MnSnS2 (C2/m)

The starting structure is that of MnS (Fm-3m), with 1/2 of the Mn replaced by Sn in one ordered arrangement.

We optimised the atoms and lattice with plane-wave PBE in VASP, keeping the symmetry. We then ran PBEsol (GPAW) on the result. For comparison we relaxed it with the machine-learned potential PET-OMat-S.

Computing times, on virtual CPUs of a shared server
Method | k-points | One run
PBE (VASP) | 10×6×6 | not given
PBEsol (GPAW) | 10×6×6 | 3.9 min on 8 CPUs
TPSS (VASP) | 10×6×6 | not given
PET-OMat-S | n/a | under 1 s on 1 CPU
One run is the wall time to compute the 8-atom cell from scratch, at fixed geometry with those k-points, plus any analysis of its bands, orbitals and charges, which differs between methods.

The relaxed crystal lies within 0.1 Å of the higher symmetry R-3m. In a test of crystals so near a higher symmetry, about one in twenty had stopped over 1 meV per atom short of its minimum. The formation energy's elemental references include antiferromagnetic fcc Mn and the S8 molecule. Bulk MnSnS2 was computed with one antiparallel order, which can lower its symmetry. At its relaxed geometry under PBE, the parallel order ends about 40 meV per magnetic atom higher, and no other order was tried.

Property | PBE | PET-OMat-S | PBEsol
Band gap (eV) | 0.24 | n/a | 0.09
Formation energy (eV/atom) | −0.421 | −0.441 | n/a
Volume per atom (Å³) | 20.86 | 20.91 | n/a
Bulk modulus (GPa) | n/a | 63 | n/a

At 0 K, PET-OMat-S finds no imaginary vibration in a supercell of 64 atoms.

The crystal is monoclinic, C2/m (No. 12), with a = 6.668 Å, b = 3.843 Å, c = 6.889 Å, β = 109.1°. Its sites are S 4i (0.237, 0, 0.712); Mn 2d (0, 1/2, 1/2); Sn 2a (0, 0, 0). Mn has 6 S at 2.61 to 2.62 Å; Sn has 6 S at 2.90 to 2.91 Å.